Ga4BrCl3 (Cm)

Ga4BrCl3 was derived from GaCl (Cmcm) by replacing 25% of the Cl by Br in an ordered pattern.

How was it computed?
rVV10: plane-wave DFT (our DFT code), gave the structure
HSE06+D3(BJ): hybrid DFT (VASP), relaxed for itself
r2SCAN+D3(BJ): meta-GGA DFT (GPAW), relaxed for itself

Computing times, on virtual CPUs of a shared AMD EPYC server
Method | k-points | One run
rVV10 (our DFT code) | 5×5×5 | 54 s on 1 CPU
r2SCAN+D3(BJ) (GPAW) | 5×5×5 | not given
HSE06+D3(BJ) (VASP) | 3×3×3 | not given
One run is the wall time to compute the 8-atom cell from scratch, at fixed geometry with those k-points, plus any analysis of its bands, orbitals and charges, which differs between methods. Semilocal runs correct the energies, forces and stresses of HSE06+D3(BJ) (VASP) for a coarse k-mesh, and a single run's time leaves them out.

The formation energy's elemental references include the Br2 molecule. HSE06+D3(BJ) (VASP): In tests on layered crystals, this functional made a layer's own lattice about 1% too small, and put the layers about 3% too close. The HSE06+D3(BJ) k-mesh is coarse, which can put its gap about 0.1 eV off. The geometry comes from the rVV10 functional, which tends to make lattice constants too large, by up to about 3%.

Where are the atoms?
The crystal is monoclinic (Cm). Its primitive cell in POSCAR format:
Ga4BrCl3
1.0
0 -5.9378 1.9182
-4.7803 0.0059 -3.8166
4.7803 0.0059 -3.8166
Br Cl Ga
1 3 4
Direct
0.6493 0.2854 0.0354
0.6643 0.7913 0.5413
0.3354 0.2165 0.4529
0.3354 0.7029 0.9665
0.937 0.102 0.852
0.9358 0.6159 0.3659
0.0714 0.393 0.6431
0.0714 0.8931 0.143

What does the calculation predict?
Property | rVV10 | HSE06+D3(BJ) | r2SCAN+D3(BJ)
Band gap (eV) | 0.04 | 1.30 | 0.89
Formation energy (eV/atom) | −0.860 | −0.800 | −0.875
Volume per atom (Å³) | 27.07 | 25.93 | 26.49
Bulk modulus (GPa) | 18 | n/a | 19
Harmonic-mean electron mass (m_e) | n/a | 0.188 | 0.172
Harmonic-mean hole mass (m_e) | n/a | 0.24 | 0.21
Shear modulus (GPa) | 10 | n/a | 13

The machine-learned potential PET-MAD-S 1.6+D3(BJ) has no result, as it relaxes the crystal to another structure.

What is known of its stability?
At 0 K, rVV10 finds no imaginary vibration at the zone centre.